Relaxed structures: La2MnZnN

One point defect at a time was put into La2MnZnN: Zn vacancy; Zn-on-La antisite. The perfect cell has 30 atoms. Its lattice was held, and the atoms relaxed.

La2MnZnN (P4/mmm), spin-polarized, relaxed in PBEsol:
{"group": "P4/mmm", "cell": {"a": 5.198, "c": 3.702}, "sites": [["La", "2e", 0, 0.5, 0.5], ["Mn", "1a", 0, 0, 0], ["N", "1b", 0, 0, 0.5], ["Zn", "1c", 0.5, 0.5, 0]]}

A neutral Zn vacancy in La2MnZnN (P4/mmm), 30-atom cell, spin-polarized, relaxed in r2SCAN:
{"group": "I4/mmm", "cell": {"a": 7.48, "c": 22.88}, "sites": [["La", "8f", 0.25, 0.25, 0.25], ["La", "16m", 0.2495, 0.2495, 0.4173], ["Mn", "4c", 0, 0.5, 0], ["Mn", "8g", 0, 0.5, 0.1665], ["N", "4d", 0, 0.5, 0.25], ["N", "8g", 0, 0.5, 0.083], ["Zn", "2a", 0, 0, 0], ["Zn", "4e", 0, 0, 0.1643], ["Zn", "4e", 0, 0, 0.3325]]}

A neutral Zn vacancy in La2MnZnN (P4/mmm), 30-atom cell, spin-polarized, relaxed in PBEsol:
{"group": "I4/mmm", "cell": {"a": 7.351, "c": 22.215}, "sites": [["La", "8f", 0.25, 0.25, 0.25], ["La", "16m", 0.2483, 0.2483, 0.4177], ["Mn", "4c", 0, 0.5, 0], ["Mn", "8g", 0, 0.5, 0.1664], ["N", "4d", 0, 0.5, 0.25], ["N", "8g", 0, 0.5, 0.083], ["Zn", "2a", 0, 0, 0], ["Zn", "4e", 0, 0, 0.1641], ["Zn", "4e", 0, 0, 0.3324]]}

A neutral Zn-on-La antisite in La2MnZnN (P4/mmm), 30-atom cell, spin-polarized, relaxed in r2SCAN:
{"group": "C2/m", "cell": {"a": 10.578, "b": 10.578, "c": 12.604, "beta": 114.81}, "sites": [["La", "2b", 0, 0.5, 0], ["La", "4e", 0.25, 0.25, 0], ["La", "4i", 0.1617, 0.5, 0.3234], ["La", "4i", 0.1673, 0, 0.3346], ["La", "8j", 0.084, 0.25, 0.668], ["Mn", "2c", 0, 0, 0.5], ["Mn", "2d", 0, 0.5, 0.5], ["Mn", "4i", 0.155, 0, 0.8367], ["Mn", "4i", 0.1818, 0.5, 0.8367], ["N", "4i", 0.0828, 0, 0.668], ["N", "4i", 0.0852, 0.5, 0.668], ["N", "4i", 0.2375, 0.5, 0], ["Zn", "2a", 0, 0, 0], ["Zn", "4f", 0.25, 0.25, 0.5], ["Zn", "8j", 0.0732, 0.2137, 0.1464]]}

A neutral Zn-on-La antisite in La2MnZnN (P4/mmm), 30-atom cell, spin-polarized, relaxed in PBEsol:
{"group": "Fmmm", "cell": {"a": 10.396, "b": 10.396, "c": 22.215}, "sites": [["La", "4a", 0, 0, 0], ["La", "8e", 0.25, 0.25, 0], ["La", "8i", 0, 0, 0.1601], ["La", "8i", 0, 0, 0.3315], ["La", "16j", 0.25, 0.25, 0.1658], ["Mn", "8c", 0, 0.25, 0.25], ["Mn", "16m", 0, 0.2353, 0.4181], ["N", "8h", 0, 0.247, 0], ["N", "16m", 0, 0.2482, 0.3339], ["Zn", "4b", 0, 0, 0.5], ["Zn", "8d", 0.25, 0, 0.25], ["Zn", "16n", 0.211, 0, 0.4272]]}
